Relaxed structures: MgFeO2

Films of MgFeO2 with (11-20) faces were cut to different thicknesses. Each has the bulk's composition, and bare surfaces. Indices refer to the conventional cell of the ordered crystal (R-3m). On the cubic axes of the simpler crystal in which Mg and Fe aren't told apart, (11-20) is of the type {110}. The in-plane lattice was held at the bulk's, and all atoms relaxed.

The (11-20) surface of MgFeO2 (R-3m), 4.4 Å film, spin-polarized, relaxed in PBEsol (VASP):
12
Lattice="5.2705 -0.0001 0 -1.6523 4.8369 0 0 0 15.951" pbc="T T F"
Mg -0.826 2.418 6.527
O 0.975 1.206 6.589
O 2.643 3.63 6.589
Fe 2.635 0 6.775
Mg 0 0 7.975
O 3.689 1.274 7.975
Fe 1.809 2.418 7.975
O -0.071 3.563 7.975
Fe 2.635 0 9.176
O 0.975 1.206 9.362
Mg -0.826 2.418 9.423
O 2.643 3.63 9.362

The (11-20) surface of MgFeO2 (R-3m), 5.9 Å film, spin-polarized, relaxed in PBEsol (VASP):
16
Lattice="5.2705 -0.0001 0 -1.6523 4.8369 0 0 0 17.4265" pbc="T T F"
Mg -0.826 2.418 6.535
O 0.991 1.172 6.589
O 2.627 3.665 6.589
Fe 2.635 0 6.832
Mg 0 0 7.891
O 3.654 1.303 7.942
O -0.036 3.534 7.942
Fe 1.809 2.418 8.028
Fe 2.635 0 9.398
O 0.79 1.115 9.484
Mg -0.826 2.418 9.536
O 2.828 3.722 9.484
Fe 1.809 2.418 10.595
O 3.453 1.247 10.837
O 0.165 3.59 10.837
Mg 0 0 10.891

The (11-20) surface of MgFeO2 (R-3m), 7.4 Å film, spin-polarized, relaxed in PBEsol (VASP):
20
Lattice="5.2705 -0.0001 0 -1.6523 4.8369 0 0 0 18.902" pbc="T T F"
O 0.921 1.189 6.541
Mg -0.826 2.418 6.534
O 2.697 3.648 6.541
Fe 2.635 0 6.785
Fe 1.809 2.418 7.836
Mg 0 0 7.915
O 3.652 1.267 7.965
O -0.033 3.57 7.965
Fe 2.635 0 9.451
O 0.911 1.183 9.451
Mg -0.826 2.418 9.451
O 2.707 3.654 9.451
O 3.652 1.267 10.937
O -0.033 3.57 10.937
Mg 0 0 10.987
Fe 1.809 2.418 11.066
Fe 2.635 0 12.117
O 0.921 1.189 12.361
Mg -0.826 2.418 12.368
O 2.697 3.648 12.361

The (11-20) surface of MgFeO2 (R-3m), 8.9 Å film, spin-polarized, relaxed in PBEsol (VASP):
24
Lattice="5.2705 -0.0001 0 -1.6523 4.8369 0 0 0 20.3775" pbc="T T F"
Mg -0.826 2.418 6.54
O 0.933 1.192 6.554
O 2.685 3.645 6.554
Fe 2.635 0 6.813
Mg 0 0 7.901
Fe 1.809 2.418 7.882
O 3.667 1.275 7.967
O -0.048 3.561 7.967
Fe 2.635 0 9.329
O 0.89 1.191 9.464
Mg -0.826 2.418 9.492
O 2.728 3.646 9.464
Mg 0 0 10.886
O 3.554 1.228 10.914
O 0.064 3.609 10.914
Fe 1.809 2.418 11.048
O 0.778 1.143 12.411
O 2.841 3.694 12.411
Fe 2.635 0 12.496
Mg -0.826 2.418 12.477
Fe 1.809 2.418 13.564
Mg 0 0 13.837
O 3.511 1.226 13.823
O 0.107 3.611 13.823
